Crystal record: Mg2SnGeO6 (R3)

The starting structure is that of MgGeO3 (R-3), with half of the Ge replaced by Sn in one ordered arrangement.

PBE: plane-wave DFT (our DFT code), gave the structure
B3LYP+D3(BJ): hybrid DFT (our DFT code), at the PBE geometry
PET-OMat-S: machine-learned potential, relaxed for itself
mBJ: DFT with a model potential (VASP), at the PBE geometry

Computing times, on virtual CPUs of a shared Intel Xeon (Granite Rapids) server
Method | k-points | One run
PBE (our DFT code) | 6×6×6 | 52 s on 1 CPU
mBJ (VASP) | 6×6×6 | not given
B3LYP+D3(BJ) (our DFT code) | 3×3×3 | 48 s on 1 CPU
PET-OMat-S | n/a | under 1 s on 1 CPU
One run is the wall time to compute the 10-atom cell from scratch, at fixed geometry with those k-points, plus any analysis of its bands, orbitals and charges, which differs between methods.

In mBJ, the valence edge lies off the points of symmetry and was only roughly located, which at times puts the hole mass 10% or more off.

Property | Method and value
Band gap (eV) | PBE gives 2.99, B3LYP+D3(BJ) gives 4.97, mBJ gives 4.71
Formation energy (eV/atom) | PBE gives −2.066
Volume per atom (Å³) | PBE gives 10.87, PET-OMat-S gives 10.89
Bulk modulus (GPa) | PET-OMat-S gives 148
Harmonic-mean electron mass (m_e) | PBE gives 0.303, mBJ gives 0.411
Harmonic-mean hole mass (m_e) | mBJ gives 2.29

In PBE the gap is indirect; the valence edge is mainly O p.

At 0 K, PET-OMat-S finds no imaginary vibration in a supercell of 80 atoms.

data_Mg2SnGeO6
_symmetry_space_group_name_H-M 'R3'
_symmetry_Int_Tables_number 146
_cell_length_a 5.181
_cell_length_b 5.181
_cell_length_c 14.036
_cell_angle_alpha 90
_cell_angle_beta 90
_cell_angle_gamma 120
loop_
_atom_site_label
_atom_site_fract_x
_atom_site_fract_y
_atom_site_fract_z
O1 0.3375 0.0371 0.0861
O2 0.2882 0.292 0.2458
Mg1 0 0 0.3587
Mg2 0 0 0.642
Ge1 0 0 0.1516
Sn1 0 0 0.8521

Mg has 6 O at 2.04 to 2.25 Å; Sn has 6 O at 2.05 to 2.14 Å; Ge has 6 O at 1.90 to 2.00 Å.